Relaxed structures: Pd3Cu

In Pd3Cu, every Pd atom was replaced by Ag or Pt. Each began in the structure of Pd3Cu, and the atoms and the lattice relaxed within its symmetry.

Pd3Cu (I4/mmm), relaxed in r2SCAN (our DFT code):
{"group": "I4/mmm", "cell": {"a": 3.815, "c": 7.78}, "sites": [["Cu", "2b", 0, 0, 0.5], ["Pd", "2a", 0, 0, 0], ["Pd", "4d", 0, 0.5, 0.25]]}

Pd3Cu (I4/mmm), relaxed in LDA (VASP):
{"group": "I4/mmm", "cell": {"a": 3.758, "c": 7.634}, "sites": [["Cu", "2b", 0, 0, 0.5], ["Pd", "2a", 0, 0, 0], ["Pd", "4d", 0, 0.5, 0.25]]}

Pd3Cu (I4/mmm), relaxed in r2SCAN+rVV10 (our DFT code):
{"group": "I4/mmm", "cell": {"a": 3.801, "c": 7.726}, "sites": [["Cu", "2b", 0, 0, 0.5], ["Pd", "2a", 0, 0, 0], ["Pd", "4d", 0, 0.5, 0.25]]}

Ag3Cu (I4/mmm), relaxed in PBEsol (our DFT code):
{"group": "I4/mmm", "cell": {"a": 3.949, "c": 7.901}, "sites": [["Ag", "2a", 0, 0, 0], ["Ag", "4d", 0, 0.5, 0.25], ["Cu", "2b", 0, 0, 0.5]]}

Ag3Cu (I4/mmm), relaxed in LDA (VASP):
{"group": "I4/mmm", "cell": {"a": 3.901, "c": 7.809}, "sites": [["Ag", "2a", 0, 0, 0], ["Ag", "4d", 0, 0.5, 0.25], ["Cu", "2b", 0, 0, 0.5]]}

Ag3Cu (I4/mmm), relaxed in r2SCAN+rVV10 (our DFT code):
{"group": "I4/mmm", "cell": {"a": 3.965, "c": 7.939}, "sites": [["Ag", "2a", 0, 0, 0], ["Ag", "4d", 0, 0.5, 0.25], ["Cu", "2b", 0, 0, 0.5]]}

Pt3Cu (I4/mmm), relaxed in LDA (VASP):
{"group": "I4/mmm", "cell": {"a": 3.829, "c": 7.633}, "sites": [["Cu", "2b", 0, 0, 0.5], ["Pt", "2a", 0, 0, 0], ["Pt", "4d", 0, 0.5, 0.25]]}

Pt3Cu (I4/mmm), relaxed in r2SCAN+rVV10 (our DFT code):
{"group": "I4/mmm", "cell": {"a": 3.855, "c": 7.688}, "sites": [["Cu", "2b", 0, 0, 0.5], ["Pt", "2a", 0, 0, 0], ["Pt", "4d", 0, 0.5, 0.25]]}

Ag3Cu (I4/mmm), held on the lattice of Pd3Cu, relaxed in r2SCAN (our DFT code):
{"group": "I4/mmm", "cell": {"a": 3.815, "c": 7.78}, "sites": [["Ag", "2a", 0, 0, 0], ["Ag", "4d", 0, 0.5, 0.25], ["Cu", "2b", 0, 0, 0.5]]}

Ag3Cu (I4/mmm), held on the lattice of Pd3Cu, relaxed in PBEsol (our DFT code):
{"group": "I4/mmm", "cell": {"a": 3.793, "c": 7.695}, "sites": [["Ag", "2a", 0, 0, 0], ["Ag", "4d", 0, 0.5, 0.25], ["Cu", "2b", 0, 0, 0.5]]}

Ag3Cu (I4/mmm), held on the lattice of Pd3Cu, relaxed in LDA (VASP):
{"group": "I4/mmm", "cell": {"a": 3.758, "c": 7.634}, "sites": [["Ag", "2a", 0, 0, 0], ["Ag", "4d", 0, 0.5, 0.25], ["Cu", "2b", 0, 0, 0.5]]}

Ag3Cu (I4/mmm), held on the lattice of Pd3Cu, relaxed in r2SCAN+rVV10 (our DFT code):
{"group": "I4/mmm", "cell": {"a": 3.801, "c": 7.726}, "sites": [["Ag", "2a", 0, 0, 0], ["Ag", "4d", 0, 0.5, 0.25], ["Cu", "2b", 0, 0, 0.5]]}
